Relaxed structures: ZnS

In ZnS, a fraction x of the Zn atoms was replaced by Mg. Every composition used one cell of 12 atoms with 6 of these sites, and the atoms and the lattice relaxed.

MgZn5S6 (P31m), relaxed in PBEsol (VASP):
{"group": "P31m", "cell": {"a": 6.621, "c": 6.253}, "sites": [["Mg", "1a", 0, 0, 0.9986], ["S", "1a", 0, 0, 0.3896], ["S", "2b", "1/3", "2/3", 0.3729], ["S", "3c", 0, 0.3463, 0.8716], ["Zn", "2b", "1/3", "2/3", 0.0005], ["Zn", "3c", 0, 0.3373, 0.5001]]}

MgZnS2 (Cm), relaxed in PBEsol (VASP):
{"group": "Cm", "cell": {"a": 6.76, "b": 11.709, "c": 6.324, "beta": 90.0}, "sites": [["Mg", "2a", 0.163, 0.5, 0.5022], ["Mg", "4b", 0.3355, 0.3314, 0.0022], ["S", "2a", 0.155, 0.5, 0.1155], ["S", "2a", 0.3199, 0, 0.6314], ["S", "4b", 0.1729, 0.1606, 0.1327], ["S", "4b", 0.3397, 0.3269, 0.615], ["Zn", "2a", 0.329, 0, 0.0001], ["Zn", "4b", 0.1685, 0.1647, 0.5006]]}

Mg5ZnS6 (P31m), relaxed in PBEsol (VASP):
{"group": "P31m", "cell": {"a": 6.899, "c": 6.392}, "sites": [["Mg", "2b", "1/3", "2/3", 0.497], ["Mg", "3c", 0, 0.6703, 0.9971], ["S", "1a", 0, 0, 0.8635], ["S", "2b", "1/3", "2/3", 0.88], ["S", "3c", 0, 0.6788, 0.3808], ["Zn", "1a", 0, 0, 0.4989]]}
